Relaxed structures: MgTi11Si8

In MgTi11Si8, every Ti atom was replaced by Zr, Hf or Ta. Each began in the structure of MgTi11Si8, and the atoms and the lattice relaxed within its symmetry.

MgZr11Si8 (P4/m), held on the lattice of MgTi11Si8, relaxed in PBE (GPAW):
{"group": "P4/m", "cell": {"a": 6.709, "c": 6.862}, "sites": [["Mg", "1c", 0.5, 0.5, 0], ["Si", "4j", 0.1211, 0.6212, 0], ["Si", "4k", 0.1215, 0.6219, 0.5], ["Zr", "1a", 0, 0, 0], ["Zr", "1b", 0, 0, 0.5], ["Zr", "1d", 0.5, 0.5, 0.5], ["Zr", "8l", 0.1763, 0.3244, 0.2502]]}
